Relaxed structures: InAs

The outermost plane of As on both faces of a (110) film of InAs was replaced by N, P or Sb. The film has 12 atoms in its cell. They relaxed, at the in-plane lattice that an earlier step gave it.

A (110) film of InAs, about 13 Å thick, relaxed in PBE:
12
Lattice="6.1859 0 0 0 4.3741 0 0 0 23.9375" pbc="T T F"
As 3.014 2.187 6.236
In 4.304 0 7.002
In 1.664 2.187 8.562
As 0.116 0 8.739
As 3.178 2.187 10.814
In 4.735 0 10.942
In 1.642 2.187 12.995
As 0.085 0 13.124
As 3.209 2.187 15.199
In 4.757 0 15.376
In 1.211 2.187 16.935
As 6.107 0 17.702

A (110) film of InAs, about 13 Å thick, with N for the outermost As, relaxed in PBE:
12
Lattice="6.1859 0 0 0 4.3741 0 0 0 24.4663" pbc="T T F"
In 3.985 0 7.425
N 3.31 2.187 7.42
In 1.665 2.187 8.79
As 0.095 0 8.862
As 3.174 2.187 11.103
In 4.782 0 11.151
In 1.689 2.187 13.315
As 0.081 0 13.363
As 3.188 2.187 15.604
In 4.758 0 15.676
N 0.217 0 17.046
In 0.892 2.187 17.041

A (110) film of InAs, about 13 Å thick, with P for the outermost As, relaxed in PBE:
12
Lattice="6.1859 0 0 0 4.3741 0 0 0 24.4663" pbc="T T F"
P 3.052 2.187 6.647
In 4.252 0 7.298
In 1.662 2.187 8.83
As 0.115 0 8.982
As 3.184 2.187 11.082
In 4.747 0 11.2
In 1.654 2.187 13.267
As 0.091 0 13.384
As 3.208 2.187 15.485
In 4.755 0 15.636
In 1.159 2.187 17.168
P 6.144 0 17.819

A (110) film of InAs, about 13 Å thick, with Sb for the outermost As, relaxed in PBE:
12
Lattice="6.1859 0 0 0 4.3741 0 0 0 24.4663" pbc="T T F"
Sb 2.965 2.187 6.246
In 4.412 0 7.214
In 1.658 2.187 8.81
As 0.114 0 9.047
As 3.158 2.187 11.068
In 4.704 0 11.223
In 1.611 2.187 13.243
As 0.065 0 13.398
As 3.207 2.187 15.419
In 4.751 0 15.656
In 1.319 2.187 17.252
Sb 6.058 0 18.221
